Relaxed structures from a DFT study of Sb on Zn's site in ZnInGaO4 (R3m); ordered model

They can include metastable forms, forms that only their symmetry keeps from distorting, and reference structures, such as a clean host or a free molecule. Many lattices were held, and may come from another functional.

A supercell with the defect (9 Ga, 9 In, 36 O, 1 Sb and 8 Zn atoms, charge +3), relaxed in r2SCAN:
63
Lattice="-4.9757 -8.6182 0 -9.9514 0 0 3.3171 -3.8303 -8.603" pbc="T T T"
Sb -6.64 -3.832 -8.516
O -1.658 -10.568 -8.159
O -5.007 -4.766 -8.16
O -8.29 -10.528 -8.065
O 1.683 -4.772 -8.147
O -4.988 -10.535 -8.045
O -6.645 -7.667 -8.045
O -3.302 -7.649 -8.045
O -0.003 -7.644 -8.043
O -1.647 -4.794 -8.042
O -6.637 -3.831 -6.333
O -9.989 -9.587 -6.177
O -3.288 -9.591 -6.153
O -4.975 -6.67 -6.153
O -3.347 -3.856 -6.177
Ga -8.307 -10.54 -6.1
Ga -4.979 -10.533 -6.074
O -6.642 -9.58 -6.068
Ga -9.959 -7.656 -6.073
Ga -6.636 -7.663 -6.074
Ga -3.313 -7.658 -6.07
O -8.29 -6.672 -6.129
O -1.668 -6.708 -6.067
Ga -1.66 -4.795 -6.073
O 0.029 -3.843 -6.129
Ga -11.606 -10.486 -5.963
Ga -4.934 -4.807 -5.963
Ga -8.335 -4.812 -5.943
O -3.365 -1.941 -4.165
O -9.932 -7.679 -4.137
O -6.599 -7.654 -4.115
O -3.372 -7.691 -4.113
O -8.24 -4.756 -4.076
O -1.666 -4.759 -4.138
O -5.027 -4.744 -4.099
O -6.623 -1.98 -4.099
O 0.022 -1.886 -4.115
In -6.68 -9.601 -3.157
In -13.236 -9.596 -3.069
In -11.605 -6.699 -3.095
In -4.978 -6.663 -3.069
In -9.941 -9.578 -3.037
In -8.292 -6.71 -3.035
In -9.958 -3.823 -3.035
In -3.315 -3.818 -3.037
In -6.631 -3.827 -2.91
O -11.617 -8.615 -2.011
O -8.26 -8.631 -2.006
O -6.623 -5.776 -1.96
O -3.319 -5.751 -2.011
O -9.952 -5.745 -2.005
O -4.954 -2.859 -1.965
O -8.315 -2.846 -1.96
O -1.654 -2.836 -2.006
O -4.981 -8.62 -1.849
Zn -11.495 -8.567 -0.062
Zn -8.389 -8.571 -0.062
Zn -13.171 -5.667 -0.063
Zn -11.62 -2.975 -0.063
Zn -9.953 -5.743 -0.038
Zn -6.729 -5.684 -0.017
Zn -8.29 -2.98 -0.016
Zn -4.965 -2.863 -0.009

A supercell with the defect (25 Ga, 25 In, 100 O, 1 Sb and 24 Zn atoms, charge +3), relaxed in r2SCAN:
175
Lattice="-8.2929 -4.7879 8.603 0 9.5758 8.603 -8.2929 4.7879 -8.603" pbc="T T T"
Sb -8.292 4.789 -8.519
O -8.292 4.789 -6.322
Ga -9.995 3.805 -5.932
Ga -6.589 3.805 -5.931
Ga -8.292 6.755 -5.931
O -9.898 3.861 -4.069
O -6.687 3.861 -4.069
O -8.292 6.642 -4.068
In -13.258 1.921 -3.079
In -3.327 1.921 -3.079
In -8.292 10.522 -3.079
In -9.945 1.905 -2.997
In -6.64 1.905 -2.997
In -11.616 4.799 -2.997
In -4.969 4.799 -2.997
In -9.964 7.661 -2.996
In -6.621 7.661 -2.996
In -8.292 4.788 -2.868
O -11.613 2.871 -1.98
O -4.972 2.871 -1.98
O -8.292 8.623 -1.98
O -8.293 2.848 -1.935
O -9.972 5.758 -1.935
O -6.613 5.758 -1.935
Zn -13.123 0.047 -0.064
Zn -3.462 0.047 -0.064
Zn -14.814 2.976 -0.064
Zn -1.771 2.976 -0.064
Zn -9.983 11.342 -0.064
Zn -6.601 11.342 -0.064
Zn -11.589 2.885 -0.002
Zn -8.293 2.859 0.047
Zn -4.996 2.885 -0.002
Zn -9.963 5.753 0.047
Zn -6.622 5.753 0.047
Zn -8.292 8.595 -0.002
O -13.279 1.91 0.547
O -3.306 1.91 0.547
O -8.292 4.788 0.547
O -8.292 10.545 0.547
O -9.965 1.896 0.554
O -6.62 1.896 0.554
O -11.633 4.786 0.554
O -4.952 4.786 0.554
O -9.961 7.682 0.554
O -6.624 7.682 0.554
O -13.3 -0.027 2.441
O -3.285 -0.027 2.441
O -14.966 2.859 2.441
O -1.619 2.859 2.441
O -9.959 11.532 2.441
O -6.626 11.532 2.441
Ga -11.598 -0.972 2.529
Ga -8.292 -0.954 2.515
Ga -4.987 -0.972 2.529
O -9.957 -0.006 2.509
O -6.628 -0.006 2.509
Ga -13.278 1.91 2.53
Ga -9.957 1.911 2.524
Ga -6.628 1.911 2.524
Ga -3.307 1.91 2.53
O -11.629 2.862 2.498
O -8.292 2.866 2.484
O -4.956 2.862 2.498
Ga -14.934 4.806 2.529
Ga -11.616 4.785 2.525
Ga -8.292 4.788 2.523
Ga -4.969 4.785 2.525
Ga -1.651 4.805 2.529
O -13.277 5.744 2.509
O -9.957 5.749 2.484
O -6.628 5.749 2.484
O -3.308 5.744 2.51
Ga -13.265 7.659 2.515
Ga -9.951 7.668 2.525
Ga -6.633 7.668 2.525
Ga -3.319 7.659 2.515
O -11.612 8.627 2.509
O -8.292 8.641 2.498
O -4.972 8.627 2.509
Ga -11.628 10.531 2.529
Ga -8.292 10.545 2.53
Ga -4.957 10.531 2.529
O -11.639 -0.939 4.476
O -8.292 -0.919 4.469
O -4.946 -0.939 4.476
O -13.299 1.897 4.469
O -9.956 1.925 4.468
O -6.629 1.925 4.468
O -3.286 1.897 4.469
O -14.926 4.753 4.476
O -11.604 4.779 4.468
O -8.292 4.788 4.464
O -4.981 4.779 4.468
O -1.659 4.753 4.476
O -13.235 7.641 4.469
O -3.35 7.641 4.469
O -9.94 7.66 4.468
O -6.645 7.66 4.468
O -11.579 10.55 4.476
O -5.006 10.55 4.476
O -8.292 10.569 4.469
In -8.292 -2.811 5.49
In -9.956 0.024 5.535
In -6.629 0.024 5.535
In -11.606 2.875 5.541
In -8.292 2.881 5.543
In -4.979 2.875 5.541
In -13.25 5.73 5.535
In -9.944 5.742 5.543
In -6.641 5.742 5.543
In -3.335 5.73 5.535
In -14.874 8.588 5.49
In -11.587 8.611 5.535
In -8.292 8.614 5.541
In -4.998 8.611 5.535
In -1.711 8.588 5.49
O -9.949 -1.914 6.596
O -6.636 -1.914 6.596
O -11.601 0.968 6.621
O -8.292 0.963 6.604
O -4.984 0.968 6.621
O -13.255 3.833 6.621
O -9.95 3.831 6.607
O -6.635 3.831 6.607
O -3.33 3.833 6.621
O -14.925 6.705 6.596
O -11.605 6.701 6.604
O -8.292 6.702 6.607
O -4.98 6.701 6.604
O -1.66 6.705 6.596
O -13.268 9.574 6.596
O -9.946 9.563 6.621
O -6.639 9.563 6.621
O -3.316 9.574 6.596
Zn -11.608 0.983 8.594
Zn -8.292 0.999 8.564
Zn -4.977 0.983 8.594
Zn -13.246 3.819 8.594
Zn -9.941 3.836 8.569
Zn -6.644 3.837 8.569
Zn -3.339 3.819 8.594
Zn -11.574 6.683 8.564
Zn -8.293 6.691 8.569
Zn -5.011 6.683 8.564
Zn -9.93 9.562 8.594
Zn -6.655 9.562 8.594
O -8.292 -2.906 9.04
O -14.956 8.635 9.04
O -1.628 8.636 9.04
O -9.932 0.026 9.162
O -6.652 0.026 9.162
O -11.59 2.884 9.161
O -8.293 2.888 9.171
O -4.995 2.884 9.161
O -13.237 5.749 9.162
O -9.938 5.738 9.171
O -6.647 5.738 9.171
O -3.348 5.749 9.162
O -11.597 8.59 9.162
O -8.292 8.596 9.161
O -4.988 8.59 9.162
Ga -8.292 2.889 11.131
Ga -9.937 5.738 11.131
Ga -6.648 5.738 11.131
O -8.292 0.98 11.158
O -9.952 3.83 11.164
O -6.633 3.83 11.164
O -11.59 6.692 11.158
O -8.292 6.705 11.164
O -4.995 6.692 11.158
O -8.292 2.908 13.123
O -9.92 5.728 13.123
O -6.665 5.728 13.123
O -8.292 4.788 15.357

A supercell with the defect (9 Ga, 9 In, 36 O, 1 Sb and 8 Zn atoms, charge +3), relaxed in HSE06:
63
Lattice="-4.9688 -8.6062 0 -9.9376 0 0 3.3125 -3.825 -8.6122" pbc="T T T"
Sb -6.63 -3.827 -8.524
O -1.652 -10.567 -8.171
O -5.01 -4.753 -8.171
O 1.694 -4.759 -8.163
O -8.279 -10.516 -8.065
O -4.978 -10.521 -8.044
O -6.633 -7.655 -8.045
O -3.299 -7.641 -8.046
O 0.002 -7.636 -8.044
O -1.644 -4.784 -8.044
O -6.628 -3.828 -6.34
O -9.978 -9.577 -6.173
O -3.345 -3.853 -6.173
Ga -8.295 -10.527 -6.104
Ga -4.969 -10.519 -6.076
O -6.631 -9.567 -6.07
O -3.278 -9.58 -6.15
Ga -6.625 -7.651 -6.076
Ga -9.945 -7.646 -6.078
Ga -3.307 -7.648 -6.073
O -8.276 -6.657 -6.127
O -4.966 -6.657 -6.15
O -1.665 -6.7 -6.07
Ga -1.656 -4.79 -6.078
O 0.035 -3.84 -6.127
Ga -11.589 -10.473 -5.957
Ga -4.926 -4.801 -5.957
Ga -8.321 -4.805 -5.93
O -3.357 -1.939 -4.168
O -9.917 -7.668 -4.142
O -3.368 -7.683 -4.112
O -6.587 -7.647 -4.113
O -8.228 -4.751 -4.074
O -1.661 -4.755 -4.143
O -5.02 -4.74 -4.101
O -6.614 -1.978 -4.101
O 0.023 -1.882 -4.113
In -6.671 -9.589 -3.162
In -13.217 -9.584 -3.073
In -11.587 -6.69 -3.105
In -4.97 -6.655 -3.073
In -9.926 -9.565 -3.048
In -8.279 -6.703 -3.041
In -9.944 -3.819 -3.041
In -3.309 -3.814 -3.048
In -6.619 -3.822 -2.917
O -11.597 -8.604 -2.027
O -8.251 -8.619 -2.02
O -6.613 -5.767 -1.974
O -9.937 -5.738 -2.018
O -3.312 -5.742 -2.027
O -4.946 -2.856 -1.979
O -8.3 -2.845 -1.974
O -1.652 -2.836 -2.02
O -4.969 -8.607 -1.838
Zn -11.483 -8.556 -0.071
Zn -8.372 -8.559 -0.069
Zn -13.153 -5.664 -0.071
Zn -11.6 -2.969 -0.069
Zn -9.937 -5.736 -0.04
Zn -6.714 -5.68 -0.022
Zn -8.278 -2.973 -0.022
Zn -4.957 -2.86 -0.013

A supercell with the defect (9 Ga, 9 In, 36 O, 1 Sb and 8 Zn atoms, charge +3), relaxed in PBEsol:
63
Lattice="-4.9748 -8.6167 0 -9.9497 0 0 3.3166 -3.8296 -8.5971" pbc="T T T"
Sb -6.64 -3.832 -8.509
O -1.656 -10.552 -8.149
O -8.285 -10.526 -8.059
O -4.992 -4.774 -8.15
O 1.67 -4.78 -8.137
O -4.987 -10.531 -8.039
O -6.641 -7.668 -8.04
O -3.299 -7.648 -8.042
O -0.002 -7.643 -8.04
O -1.646 -4.794 -8.04
O -6.636 -3.832 -6.326
O -9.984 -9.585 -6.176
O -3.287 -9.588 -6.15
O -4.971 -6.671 -6.15
O -3.343 -3.856 -6.177
Ga -8.303 -10.539 -6.095
Ga -4.976 -10.532 -6.068
O -6.639 -9.579 -6.059
Ga -9.956 -7.656 -6.068
Ga -6.633 -7.662 -6.068
Ga -3.31 -7.656 -6.064
O -8.288 -6.672 -6.127
O -1.666 -6.707 -6.064
Ga -1.657 -4.795 -6.069
O 0.029 -3.843 -6.127
Ga -11.602 -10.481 -5.96
Ga -4.928 -4.809 -5.961
Ga -8.335 -4.814 -5.934
O -3.364 -1.943 -4.16
O -9.929 -7.678 -4.132
O -6.599 -7.652 -4.109
O -3.369 -7.69 -4.107
O -8.239 -4.758 -4.069
O -1.664 -4.76 -4.133
O -5.024 -4.743 -4.097
O -6.62 -1.98 -4.096
O 0.024 -1.889 -4.109
In -6.678 -9.601 -3.155
In -13.231 -9.596 -3.067
In -11.601 -6.698 -3.092
In -4.976 -6.661 -3.068
In -9.939 -9.577 -3.033
In -8.289 -6.71 -3.03
In -9.955 -3.824 -3.03
In -3.313 -3.819 -3.034
In -6.628 -3.827 -2.909
O -11.614 -8.614 -2.009
O -8.258 -8.63 -2.004
O -6.621 -5.775 -1.959
O -3.317 -5.751 -2.009
O -9.95 -5.745 -2.003
O -4.953 -2.86 -1.965
O -8.311 -2.847 -1.959
O -1.653 -2.837 -2.004
O -4.979 -8.62 -1.861
Zn -11.494 -8.565 -0.062
Zn -8.386 -8.567 -0.061
Zn -13.166 -5.669 -0.062
Zn -11.615 -2.976 -0.061
Zn -9.949 -5.743 -0.039
Zn -6.725 -5.684 -0.016
Zn -8.286 -2.981 -0.016
Zn -4.962 -2.863 -0.01
